Relaxed structures: Lu2Si2O7

Hydrostatic pressure was applied to Lu2Si2O7. The atoms and the lattice relaxed at each pressure.

Lu2Si2O7 (C2/m), relaxed in PBE0-1/3 (our DFT code):
{"group": "C2/m", "cell": {"a": 6.75, "b": 8.853, "c": 4.717, "beta": 102.06}, "sites": [["Lu", "4g", 0, 0.3081, 0], ["O", "2c", 0, 0, 0.5], ["O", "4i", 0.1164, 0.5, 0.2859], ["O", "8j", 0.2354, 0.1506, 0.2194], ["Si", "4i", 0.2194, 0, 0.4107]]}

Lu2Si2O7 (C2/m), at 4 GPa, relaxed in r2SCAN (our DFT code):
{"group": "C2/m", "cell": {"a": 6.725, "b": 8.723, "c": 4.687, "beta": 101.8}, "sites": [["Lu", "4g", 0, 0.3055, 0], ["O", "2c", 0, 0, 0.5], ["O", "4i", 0.1147, 0.5, 0.2818], ["O", "8j", 0.2385, 0.153, 0.2225], ["Si", "4i", 0.2217, 0, 0.4139]]}

Lu2Si2O7 (C2/m), at 4 GPa, relaxed in PBEsol (our DFT code):
{"group": "C2/m", "cell": {"a": 6.704, "b": 8.705, "c": 4.692, "beta": 101.74}, "sites": [["Lu", "4g", 0, 0.3053, 0], ["O", "2c", 0, 0, 0.5], ["O", "4i", 0.1121, 0.5, 0.2806], ["O", "8j", 0.2392, 0.1542, 0.2218], ["Si", "4i", 0.2233, 0, 0.4137]]}

Lu2Si2O7 (C2/m), at 4 GPa, relaxed in r2SCAN+rVV10 (our DFT code):
{"group": "C2/m", "cell": {"a": 6.718, "b": 8.679, "c": 4.674, "beta": 101.66}, "sites": [["Lu", "4g", 0, 0.3046, 0], ["O", "2c", 0, 0, 0.5], ["O", "4i", 0.1144, 0.5, 0.2803], ["O", "8j", 0.2396, 0.1537, 0.2238], ["Si", "4i", 0.2225, 0, 0.4152]]}

Lu2Si2O7 (C2/m), at 4 GPa, relaxed in r2SCAN-L (VASP):
{"group": "C2/m", "cell": {"a": 6.742, "b": 8.746, "c": 4.69, "beta": 101.73}, "sites": [["Lu", "4g", 0, 0.3055, 0], ["O", "2c", 0, 0, 0.5], ["O", "4i", 0.1151, 0.5, 0.2816], ["O", "8j", 0.2385, 0.153, 0.2228], ["Si", "4i", 0.2214, 0, 0.4142]]}

Lu2Si2O7 (C2/m), at 4 GPa, relaxed in HSE06 (our DFT code):
{"group": "C2/m", "cell": {"a": 6.727, "b": 8.77, "c": 4.69, "beta": 101.85}, "sites": [["Lu", "4g", 0, 0.3064, 0], ["O", "2c", 0, 0, 0.5], ["O", "4i", 0.1152, 0.5, 0.2832], ["O", "8j", 0.2373, 0.1522, 0.2215], ["Si", "4i", 0.221, 0, 0.4126]]}

Lu2Si2O7 (C2/m), at 4 GPa, relaxed in PBE0-1/3 (our DFT code):
{"group": "C2/m", "cell": {"a": 6.716, "b": 8.752, "c": 4.676, "beta": 101.8}, "sites": [["Lu", "4g", 0, 0.3062, 0], ["O", "2c", 0, 0, 0.5], ["O", "4i", 0.1155, 0.5, 0.2832], ["O", "8j", 0.2374, 0.152, 0.2218], ["Si", "4i", 0.221, 0, 0.4129]]}

Lu2Si2O7 (C2/m), at 8 GPa, relaxed in r2SCAN (our DFT code):
{"group": "C2/m", "cell": {"a": 6.699, "b": 8.604, "c": 4.651, "beta": 101.42}, "sites": [["Lu", "4g", 0, 0.3031, 0], ["O", "2c", 0, 0, 0.5], ["O", "4i", 0.1143, 0.5, 0.2783], ["O", "8j", 0.2411, 0.1547, 0.226], ["Si", "4i", 0.2236, 0, 0.4172]]}

Lu2Si2O7 (C2/m), at 8 GPa, relaxed in PBEsol (our DFT code):
{"group": "C2/m", "cell": {"a": 6.68, "b": 8.574, "c": 4.655, "beta": 101.3}, "sites": [["Lu", "4g", 0, 0.3024, 0], ["O", "2c", 0, 0, 0.5], ["O", "4i", 0.1118, 0.5, 0.2768], ["O", "8j", 0.2421, 0.1561, 0.226], ["Si", "4i", 0.2254, 0, 0.4176]]}

Lu2Si2O7 (C2/m), at 8 GPa, relaxed in r2SCAN+rVV10 (our DFT code):
{"group": "C2/m", "cell": {"a": 6.694, "b": 8.551, "c": 4.641, "beta": 101.23}, "sites": [["Lu", "4g", 0, 0.3018, 0], ["O", "2c", 0, 0, 0.5], ["O", "4i", 0.1142, 0.5, 0.2765], ["O", "8j", 0.2426, 0.1556, 0.2279], ["Si", "4i", 0.2246, 0, 0.419]]}

Lu2Si2O7 (C2/m), at 8 GPa, relaxed in r2SCAN-L (VASP):
{"group": "C2/m", "cell": {"a": 6.714, "b": 8.625, "c": 4.656, "beta": 101.36}, "sites": [["Lu", "4g", 0, 0.303, 0], ["O", "2c", 0, 0, 0.5], ["O", "4i", 0.1147, 0.5, 0.2782], ["O", "8j", 0.2412, 0.1547, 0.2265], ["Si", "4i", 0.2234, 0, 0.4176]]}

Lu2Si2O7 (C2/m), at 8 GPa, relaxed in HSE06 (our DFT code):
{"group": "C2/m", "cell": {"a": 6.698, "b": 8.66, "c": 4.653, "beta": 101.52}, "sites": [["Lu", "4g", 0, 0.3042, 0], ["O", "2c", 0, 0, 0.5], ["O", "4i", 0.1146, 0.5, 0.2801], ["O", "8j", 0.2396, 0.1537, 0.2245], ["Si", "4i", 0.2228, 0, 0.4155]]}

Lu2Si2O7 (C2/m), at 8 GPa, relaxed in PBE0-1/3 (our DFT code):
{"group": "C2/m", "cell": {"a": 6.688, "b": 8.643, "c": 4.64, "beta": 101.46}, "sites": [["Lu", "4g", 0, 0.3041, 0], ["O", "2c", 0, 0, 0.5], ["O", "4i", 0.115, 0.5, 0.2801], ["O", "8j", 0.2398, 0.1535, 0.2249], ["Si", "4i", 0.2228, 0, 0.4158]]}

Lu2Si2O7 (C2/m), at 12 GPa, relaxed in r2SCAN (our DFT code):
{"group": "C2/m", "cell": {"a": 6.679, "b": 8.467, "c": 4.621, "beta": 100.93}, "sites": [["Lu", "4g", 0, 0.2999, 0], ["O", "2c", 0, 0, 0.5], ["O", "4i", 0.1143, 0.5, 0.2741], ["O", "8j", 0.2443, 0.1567, 0.2305], ["Si", "4i", 0.2258, 0, 0.4215]]}

Lu2Si2O7 (C2/m), at 12 GPa, relaxed in PBEsol (our DFT code):
{"group": "C2/m", "cell": {"a": 6.664, "b": 8.419, "c": 4.624, "beta": 100.72}, "sites": [["Lu", "4g", 0, 0.2987, 0], ["O", "2c", 0, 0, 0.5], ["O", "4i", 0.1119, 0.5, 0.272], ["O", "8j", 0.2457, 0.1585, 0.2313], ["Si", "4i", 0.2279, 0, 0.4227]]}

Lu2Si2O7 (C2/m), at 12 GPa, relaxed in r2SCAN+rVV10 (our DFT code):
{"group": "C2/m", "cell": {"a": 6.678, "b": 8.401, "c": 4.613, "beta": 100.67}, "sites": [["Lu", "4g", 0, 0.2982, 0], ["O", "2c", 0, 0, 0.5], ["O", "4i", 0.1144, 0.5, 0.2718], ["O", "8j", 0.246, 0.1578, 0.2329], ["Si", "4i", 0.2269, 0, 0.4239]]}

Lu2Si2O7 (C2/m), at 12 GPa, relaxed in r2SCAN-L (VASP):
{"group": "C2/m", "cell": {"a": 6.697, "b": 8.487, "c": 4.624, "beta": 100.86}, "sites": [["Lu", "4g", 0, 0.2999, 0], ["O", "2c", 0, 0, 0.5], ["O", "4i", 0.1147, 0.5, 0.274], ["O", "8j", 0.2443, 0.1567, 0.231], ["Si", "4i", 0.2255, 0, 0.4219]]}

Lu2Si2O7 (C2/m), at 12 GPa, relaxed in HSE06 (our DFT code):
{"group": "C2/m", "cell": {"a": 6.677, "b": 8.536, "c": 4.62, "beta": 101.08}, "sites": [["Lu", "4g", 0, 0.3015, 0], ["O", "2c", 0, 0, 0.5], ["O", "4i", 0.1144, 0.5, 0.2764], ["O", "8j", 0.2424, 0.1555, 0.2284], ["Si", "4i", 0.2248, 0, 0.4192]]}

Lu2Si2O7 (C2/m), at 12 GPa, relaxed in PBE0-1/3 (our DFT code):
{"group": "C2/m", "cell": {"a": 6.668, "b": 8.52, "c": 4.608, "beta": 101.02}, "sites": [["Lu", "4g", 0, 0.3013, 0], ["O", "2c", 0, 0, 0.5], ["O", "4i", 0.1148, 0.5, 0.2763], ["O", "8j", 0.2425, 0.1553, 0.2288], ["Si", "4i", 0.2247, 0, 0.4196]]}

Lu2Si2O7 (C2/m), at 16 GPa, relaxed in r2SCAN (our DFT code):
{"group": "C2/m", "cell": {"a": 6.666, "b": 8.307, "c": 4.597, "beta": 100.33}, "sites": [["Lu", "4g", 0, 0.2959, 0], ["O", "2c", 0, 0, 0.5], ["O", "4i", 0.1148, 0.5, 0.269], ["O", "8j", 0.248, 0.1591, 0.2359], ["Si", "4i", 0.2282, 0, 0.4269]]}

Lu2Si2O7 (C2/m), at 16 GPa, relaxed in PBEsol (our DFT code):
{"group": "C2/m", "cell": {"a": 6.654, "b": 8.234, "c": 4.601, "beta": 100.01}, "sites": [["Lu", "4g", 0, 0.2938, 0], ["O", "2c", 0, 0, 0.5], ["O", "4i", 0.1126, 0.5, 0.266], ["O", "8j", 0.25, 0.1613, 0.2376], ["Si", "4i", 0.2307, 0, 0.4291]]}

Lu2Si2O7 (C2/m), at 16 GPa, relaxed in r2SCAN+rVV10 (our DFT code):
{"group": "C2/m", "cell": {"a": 6.665, "b": 8.229, "c": 4.591, "beta": 100.03}, "sites": [["Lu", "4g", 0, 0.2936, 0], ["O", "2c", 0, 0, 0.5], ["O", "4i", 0.115, 0.5, 0.2662], ["O", "8j", 0.25, 0.3396, 0.7614], ["Si", "4i", 0.2296, 0, 0.4297]]}

Lu2Si2O7 (C2/m), at 16 GPa, relaxed in r2SCAN-L (VASP):
{"group": "C2/m", "cell": {"a": 6.686, "b": 8.293, "c": 4.601, "beta": 100.08}, "sites": [["Lu", "4g", 0, 0.2944, 0], ["O", "2c", 0, 0, 0.5], ["O", "4i", 0.1155, 0.5, 0.2671], ["O", "8j", 0.2491, 0.1596, 0.238], ["Si", "4i", 0.2287, 0, 0.4289]]}

Lu2Si2O7 (C2/m), at 16 GPa, relaxed in HSE06 (our DFT code):
{"group": "C2/m", "cell": {"a": 6.661, "b": 8.391, "c": 4.594, "beta": 100.53}, "sites": [["Lu", "4g", 0, 0.298, 0], ["O", "2c", 0, 0, 0.5], ["O", "4i", 0.1147, 0.5, 0.2718], ["O", "8j", 0.2458, 0.1576, 0.2333], ["Si", "4i", 0.2271, 0, 0.424]]}

Lu2Si2O7 (C2/m), at 16 GPa, relaxed in PBE0-1/3 (our DFT code):
{"group": "C2/m", "cell": {"a": 6.653, "b": 8.374, "c": 4.583, "beta": 100.47}, "sites": [["Lu", "4g", 0, 0.2978, 0], ["O", "2c", 0, 0, 0.5], ["O", "4i", 0.1151, 0.5, 0.2717], ["O", "8j", 0.2459, 0.1574, 0.2336], ["Si", "4i", 0.227, 0, 0.4244]]}
